Computed properties of SrCa4La3 (Im-3m)

This crystal was modelled from Sr (P63/mmc) by replacing 50% of the Sr by Ca in an ordered pattern, then relaxing it anew from the CsCl type structure, then replacing 75% of the Sr by La in an ordered pattern.

Structure relaxed by PBEsol in a DFT program. Relaxed separately: the machine-learned potential PET-OMAD-S and r2SCAN.

Computing times, on virtual CPUs of a shared Intel Xeon (Granite Rapids) server
Method | k-points | One run
PBEsol | 6×6×6 | 21 s on 1 CPU
r2SCAN | 6×6×6 | 36 s on 1 CPU
PET-OMAD-S | n/a | under 1 s on 1 CPU
One run is the wall time to compute the 8-atom cell from scratch, at fixed geometry with those k-points, plus any analysis of its bands, orbitals and charges, which differs between methods.

The density of states is a broadened average over interpolated bands, and can be 20% or more from the value at the Fermi level itself.

The crystal is cubic (Im-3m). Its primitive cell in fractional coordinates:
a, b, c = 7.407, 7.407, 7.407 Å; α, β, γ = 109.47°, 109.47°, 109.47°
La 0 0 0
La 0 0.5 0.5
La 0.5 0 0.5
Sr 0.5 0.5 0
Ca 0.5 0 0
Ca 0.5 0.5 0.5
Ca 0 0 0.5
Ca 0 0.5 0

Property | Method and value
Formation energy (eV/atom) | PBEsol gives 0.122, PET-OMAD-S gives 0.158, r2SCAN gives 0.096
Volume per atom (Å³) | PBEsol gives 39.10, PET-OMAD-S gives 39.03, r2SCAN gives 41.91
Bulk modulus (GPa) | PBEsol gives 23, PET-OMAD-S gives 22, r2SCAN gives 21
Density of states within 0.4 eV of E_F (states/eV per atom) | PBEsol gives 1.48, r2SCAN gives 1.40
Shear modulus (GPa) | PBEsol gives 13, PET-OMAD-S gives 13, r2SCAN gives 13

It has no band gap in PBEsol.

At 0 K, PBEsol finds a vibration that is very soft or unstable, though r2SCAN finds no imaginary vibration at the zone centre. In PBEsol it is unstable against its elements.